Relaxed structures: CuInW2O8

Biaxial strain was applied to CuInW2O8 in the (100) plane. Positive strain is tensile. The atoms and the rest of the lattice relaxed, so that the only stress is the imposed one.

CuInW2O8 (C2/c), relaxed in PBEsol (VASP):
{"group": "C2/c", "cell": {"a": 9.545, "b": 11.635, "c": 4.979, "beta": 91.62}, "sites": [["Cu", "4e", 0, 0.3398, 0.75], ["In", "4e", 0, 0.1617, 0.25], ["O", "8f", 0.1166, 0.3127, 0.0937], ["O", "8f", 0.1288, 0.1833, 0.6036], ["O", "8f", 0.1402, 0.4485, 0.562], ["O", "8f", 0.1458, 0.0516, 0.0621], ["W", "8f", 0.2401, 0.4134, 0.2486]]}

CuInW2O8 (C2/c), -2.4% biaxial strain in the (100) plane, relaxed in PBEsol (VASP):
{"group": "C2/c", "cell": {"a": 9.789, "b": 11.355, "c": 4.86, "beta": 91.42}, "sites": [["Cu", "4e", 0, 0.3413, 0.75], ["In", "4e", 0, 0.1574, 0.25], ["O", "8f", 0.1173, 0.31, 0.0926], ["O", "8f", 0.1295, 0.1876, 0.6006], ["O", "8f", 0.1421, 0.448, 0.5694], ["O", "8f", 0.1459, 0.05, 0.0581], ["W", "8f", 0.2402, 0.4098, 0.2519]]}

CuInW2O8 (C2/c), -1.2% biaxial strain in the (100) plane, relaxed in PBEsol (VASP):
{"group": "C2/c", "cell": {"a": 9.664, "b": 11.494, "c": 4.92, "beta": 91.52}, "sites": [["Cu", "4e", 0, 0.3402, 0.75], ["In", "4e", 0, 0.1595, 0.25], ["O", "8f", 0.117, 0.3113, 0.0933], ["O", "8f", 0.1292, 0.1854, 0.6022], ["O", "8f", 0.141, 0.4482, 0.5657], ["O", "8f", 0.1459, 0.0508, 0.0601], ["W", "8f", 0.24, 0.4116, 0.2503]]}

CuInW2O8 (C2/c), +1.2% biaxial strain in the (100) plane, relaxed in PBEsol (VASP):
{"group": "C2/c", "cell": {"a": 9.428, "b": 11.773, "c": 5.039, "beta": 91.76}, "sites": [["Cu", "4e", 0, 0.3395, 0.75], ["In", "4e", 0, 0.1636, 0.25], ["O", "8f", 0.1162, 0.3142, 0.094], ["O", "8f", 0.1284, 0.1812, 0.6045], ["O", "8f", 0.1396, 0.4488, 0.5585], ["O", "8f", 0.1457, 0.0525, 0.0636], ["W", "8f", 0.2402, 0.415, 0.2471]]}

CuInW2O8 (C2/c), +2.4% biaxial strain in the (100) plane, relaxed in PBEsol (VASP):
{"group": "C2/c", "cell": {"a": 9.316, "b": 11.913, "c": 5.099, "beta": 91.93}, "sites": [["Cu", "4e", 0, 0.3398, 0.75], ["In", "4e", 0, 0.1654, 0.25], ["O", "8f", 0.1157, 0.3157, 0.0942], ["O", "8f", 0.1281, 0.1791, 0.6052], ["O", "8f", 0.1391, 0.4491, 0.5548], ["O", "8f", 0.1455, 0.0533, 0.065], ["W", "8f", 0.2403, 0.4165, 0.2456]]}

CuInW2O8 (C2/c), +2.4% biaxial strain in the (100) plane, other dimensions held, relaxed in PBEsol (VASP):
{"group": "C2/c", "cell": {"a": 9.545, "b": 11.913, "c": 5.099, "beta": 91.65}, "sites": [["Cu", "4e", 0, 0.3462, 0.75], ["In", "4e", 0, 0.166, 0.25], ["O", "8f", 0.1168, 0.3166, 0.0964], ["O", "8f", 0.1285, 0.1778, 0.604], ["O", "8f", 0.1423, 0.4496, 0.5542], ["O", "8f", 0.1468, 0.0545, 0.0667], ["W", "8f", 0.2417, 0.4157, 0.2449]]}
